Relaxed structures: Mg2HfTiN4

One point defect at a time was put into Mg2HfTiN4: Mg vacancy (site 1 of 2); Ti vacancy; Hf-on-Ti antisite. The perfect cell has 32 atoms. Its lattice was held, and the atoms relaxed.

A neutral Mg vacancy (site 1 of 2) in Mg2HfTiN4 (P2/m), 32-atom cell, spin-polarized, relaxed in r2SCAN (VASP):
{"group": "C2/m", "cell": {"a": 12.369, "b": 6.194, "c": 8.742, "beta": 90.0}, "sites": [["Hf", "8j", 0.1221, 0.2469, 0.7547], ["Mg", "2b", 0, 0.5, 0], ["Mg", "4i", 0.2497, 0.5, 0.5004], ["Mg", "8j", 0.1249, 0.2476, 0.2464], ["N", "4i", 0.0014, 0.5, 0.7441], ["N", "4i", 0.0027, 0, 0.7306], ["N", "4i", 0.2445, 0, 0.7576], ["N", "4i", 0.2477, 0.5, 0.7571], ["N", "8j", 0.1173, 0.2534, 0.503], ["N", "8j", 0.1382, 0.2617, 0.9973], ["Ti", "2c", 0, 0, 0.5], ["Ti", "2d", 0, 0.5, 0.5], ["Ti", "4i", 0.2458, 0, 0.0033]]}

A neutral Mg vacancy (site 1 of 2) in Mg2HfTiN4 (P2/m), 32-atom cell, spin-polarized, relaxed in PBEsol (VASP):
{"group": "C2/m", "cell": {"a": 12.333, "b": 6.178, "c": 8.719, "beta": 90.01}, "sites": [["Hf", "8j", 0.1221, 0.2469, 0.2454], ["Mg", "2b", 0, 0.5, 0], ["Mg", "4i", 0.2497, 0.5, 0.4996], ["Mg", "8j", 0.1249, 0.2477, 0.7536], ["N", "4i", 0.0014, 0.5, 0.2565], ["N", "4i", 0.0028, 0, 0.2695], ["N", "4i", 0.2448, 0, 0.2418], ["N", "4i", 0.2476, 0.5, 0.2424], ["N", "8j", 0.1169, 0.2533, 0.4969], ["N", "8j", 0.1384, 0.2607, 0.0028], ["Ti", "2c", 0, 0, 0.5], ["Ti", "2d", 0, 0.5, 0.5], ["Ti", "4i", 0.2452, 0, 0.9967]]}

A neutral Ti vacancy in Mg2HfTiN4 (P2/m), 32-atom cell, spin-polarized, relaxed in r2SCAN (VASP):
{"group": "C2/m", "cell": {"a": 12.369, "b": 6.194, "c": 8.742, "beta": 90.0}, "sites": [["Hf", "8j", 0.1206, 0.2448, 0.2472], ["Mg", "2c", 0, 0, 0.5], ["Mg", "2d", 0, 0.5, 0.5], ["Mg", "4i", 0.2378, 0, 0.9941], ["Mg", "8j", 0.1239, 0.2485, 0.7524], ["N", "4i", 0.002, 0.5, 0.2444], ["N", "4i", 0.0044, 0, 0.2621], ["N", "4i", 0.2444, 0, 0.2557], ["N", "4i", 0.2491, 0.5, 0.2617], ["N", "8j", 0.1241, 0.2764, 0.0012], ["N", "8j", 0.1343, 0.2566, 0.4976], ["Ti", "2b", 0, 0.5, 0], ["Ti", "4i", 0.2462, 0.5, 0.4965]]}

A neutral Ti vacancy in Mg2HfTiN4 (P2/m), 32-atom cell, spin-polarized, relaxed in PBEsol (VASP) (doubtful):
{"group": "C2/m", "cell": {"a": 12.333, "b": 6.178, "c": 8.719, "beta": 90.01}, "sites": [["Hf", "8j", 0.121, 0.2454, 0.754], ["Mg", "2c", 0, 0, 0.5], ["Mg", "2d", 0, 0.5, 0.5], ["Mg", "4i", 0.2385, 0, 0.0053], ["Mg", "8j", 0.1237, 0.2484, 0.2465], ["N", "4i", 0.002, 0.5, 0.7556], ["N", "4i", 0.0043, 0, 0.7388], ["N", "4i", 0.2449, 0, 0.7423], ["N", "4i", 0.249, 0.5, 0.7373], ["N", "8j", 0.1239, 0.2775, 0.9976], ["N", "8j", 0.1347, 0.2555, 0.5023], ["Ti", "2b", 0, 0.5, 0], ["Ti", "4i", 0.247, 0.5, 0.5029]]}

A neutral Hf-on-Ti antisite in Mg2HfTiN4 (P2/m), 32-atom cell, relaxed in r2SCAN (VASP):
{"group": "C2/m", "cell": {"a": 12.369, "b": 6.194, "c": 8.742, "beta": 90.0}, "sites": [["Hf", "2a", 0, 0, 0], ["Hf", "8j", 0.1262, 0.2512, 0.2525], ["Mg", "2c", 0, 0, 0.5], ["Mg", "2d", 0, 0.5, 0.5], ["Mg", "4i", 0.248, 0.5, 0.9993], ["Mg", "8j", 0.1251, 0.2519, 0.7478], ["N", "4i", 0.0032, 0.5, 0.2424], ["N", "4i", 0.0036, 0, 0.2487], ["N", "4i", 0.2471, 0, 0.2593], ["N", "4i", 0.2479, 0.5, 0.2602], ["N", "8j", 0.1199, 0.2558, 0.0031], ["N", "8j", 0.1331, 0.2521, 0.498], ["Ti", "2b", 0, 0.5, 0], ["Ti", "4i", 0.249, 0.5, 0.5]]}

A neutral Hf-on-Ti antisite in Mg2HfTiN4 (P2/m), 32-atom cell, relaxed in PBEsol (VASP):
{"group": "C2/m", "cell": {"a": 12.333, "b": 6.178, "c": 8.719, "beta": 90.01}, "sites": [["Hf", "2a", 0, 0, 0], ["Hf", "8j", 0.1262, 0.2513, 0.7474], ["Mg", "2c", 0, 0, 0.5], ["Mg", "2d", 0, 0.5, 0.5], ["Mg", "4i", 0.2482, 0.5, 0.0006], ["Mg", "8j", 0.1251, 0.252, 0.2521], ["N", "4i", 0.0032, 0.5, 0.758], ["N", "4i", 0.0036, 0, 0.7513], ["N", "4i", 0.2471, 0, 0.7402], ["N", "4i", 0.2479, 0.5, 0.7394], ["N", "8j", 0.1196, 0.2561, 0.9968], ["N", "8j", 0.1336, 0.252, 0.502], ["Ti", "2b", 0, 0.5, 0], ["Ti", "4i", 0.2491, 0.5, 0.5]]}
